Bi3RuMn2O9 (C2/m)

Bi3RuMn2O9 was derived from Bi3RuFe2O9 (C2/m; itself made from BiFeO3 by substitution) by replacing Fe by Mn.

Method
We optimised the atoms and lattice with plane-wave r2SCAN in VASP, keeping the symmetry. For comparison we relaxed it with PBEsol (VASP) and the machine-learned potential PET-OMat-S.

Computing times, on virtual CPUs of a shared Intel Xeon server
Method | k-points | One run
r2SCAN (VASP) | 8×8×3 | not given
r2SCAN (GPAW) | 8×8×3 | 27 min on 8 CPUs
PBEsol (VASP) | 8×8×3 | not given
HSE06 (VASP) | 5×5×2 | not given
PET-OMat-S | n/a | under 1 s on 1 CPU
One run is the wall time to compute the 15-atom cell from scratch, at fixed geometry with those k-points, plus any analysis of its bands, orbitals and charges, which differs between methods.

A machine-learned potential finds that this structure, once disturbed, distorts and gains at least 99 meV per atom. The formation energy's elemental references include antiferromagnetic fcc Mn. The density of states is a broadened average over interpolated bands, and can be 20% or more from the value at the Fermi level itself. Bulk Bi3RuMn2O9 was computed with parallel spins. At its relaxed geometry under PBEsol, one antiparallel start ends about 25 meV per magnetic atom higher, and no other order was tried.

Structure
data_Bi3RuMn2O9
_symmetry_space_group_name_H-M 'C2/m'
_symmetry_Int_Tables_number 12
_cell_length_a 5.684
_cell_length_b 5.521
_cell_length_c 11.842
_cell_angle_alpha 90
_cell_angle_beta 90.09
_cell_angle_gamma 90
loop_
_atom_site_label
_atom_site_fract_x
_atom_site_fract_y
_atom_site_fract_z
O1 0.2885 0.2679 0.1642
O2 0 0.5 0
O3 0.25 0.25 0.5
O4 0.5441 0 0.33
Mn1 0.5131 0 0.1621
Ru1 0 0.5 0.5
Bi1 0 0 0
Bi2 0.0756 0 0.6755

Stability
At 0 K, PET-OMat-S finds it unstable, with imaginary vibration at the zone centre (down to 185i cm⁻¹).

Properties
Method | Formation energy (eV/atom) | Spin moment per atom (μB) | Volume per atom (Å³) | Density of states within 0.4 eV of E_F (states/eV per atom)
r2SCAN | −1.388 | 0.63 | 12.39 | 0.25
PBEsol | −1.243 | 0.58 | 11.99 | 0.38
PET-OMat-S | n/a | n/a | 13.06 | n/a

It has no band gap in r2SCAN. PBEsol+DMFT in the program w2dynamics has no result, as it moved more charge than its fixed density allows.